Relaxed structures: TaCl2I2

Shear strain was applied to TaCl2I2 between [010] and [100]. The strain is the decrease of the right angle between them, in hundredths of a radian. Indices refer to the conventional cell of the ordered crystal (Immm). Only the atoms relaxed in the strained cells.

TaCl2I2 (Immm), +2.25% shear strain between [010] and [100], relaxed in r2SCAN+D3(BJ) (VASP):
{"group": "C2/m", "cell": {"a": 11.004, "b": 9.826, "c": 7.511, "beta": 131.74}, "sites": [["Cl", "4i", 0.2183, 0.5, 0.994], ["Cl", "4i", 0.2186, 0.5, 0.4542], ["I", "4g", 0, 0.1933, 0], ["I", "4h", 0, 0.2306, 0.5], ["Ta", "4i", 0.0003, 0, 0.7083]]}

TaCl2I2 (Immm), +2.25% shear strain between [010] and [100], relaxed in rev-vdW-DF2 (VASP):
{"group": "C2/m", "cell": {"a": 10.946, "b": 9.719, "c": 7.508, "beta": 132.0}, "sites": [["Cl", "4i", 0.2146, 0.5, 0.9903], ["Cl", "4i", 0.2149, 0.5, 0.4501], ["I", "4g", 0, 0.1959, 0], ["I", "4h", 0, 0.2341, 0.5], ["Ta", "4i", 0.0003, 0, 0.7087]]}

TaCl2I2 (Immm), +4.5% shear strain between [010] and [100], relaxed in r2SCAN+D3(BJ) (VASP):
{"group": "C2/m", "cell": {"a": 10.88, "b": 9.826, "c": 7.513, "beta": 131.04}, "sites": [["Cl", "4i", 0.218, 0.5, 0.9995], ["Cl", "4i", 0.2186, 0.5, 0.4598], ["I", "4g", 0, 0.1932, 0], ["I", "4h", 0, 0.2306, 0.5], ["Ta", "4i", 0.0006, 0, 0.7086]]}

TaCl2I2 (Immm), +4.5% shear strain between [010] and [100], relaxed in rev-vdW-DF2 (VASP):
{"group": "C2/m", "cell": {"a": 10.822, "b": 9.719, "c": 7.509, "beta": 131.31}, "sites": [["Cl", "4i", 0.2142, 0.5, 0.9956], ["Cl", "4i", 0.215, 0.5, 0.4556], ["I", "4g", 0, 0.1958, 0], ["I", "4h", 0, 0.234, 0.5], ["Ta", "4i", 0.0007, 0, 0.7091]]}

TaCl2I2 (Immm), +6.75% shear strain between [010] and [100], relaxed in r2SCAN+D3(BJ) (VASP):
{"group": "C2/m", "cell": {"a": 10.755, "b": 9.826, "c": 7.515, "beta": 130.33}, "sites": [["Cl", "4i", 0.2175, 0.5, 0.005], ["Cl", "4i", 0.2185, 0.5, 0.4652], ["I", "4g", 0, 0.193, 0], ["I", "4h", 0, 0.2304, 0.5], ["Ta", "4i", 0.0009, 0, 0.7088]]}

TaCl2I2 (Immm), +6.75% shear strain between [010] and [100], relaxed in rev-vdW-DF2 (VASP):
{"group": "C2/m", "cell": {"a": 10.697, "b": 9.719, "c": 7.511, "beta": 130.61}, "sites": [["Cl", "4i", 0.2138, 0.5, 0.001], ["Cl", "4i", 0.2149, 0.5, 0.4608], ["I", "4g", 0, 0.1956, 0], ["I", "4h", 0, 0.2339, 0.5], ["Ta", "4i", 0.001, 0, 0.7093]]}
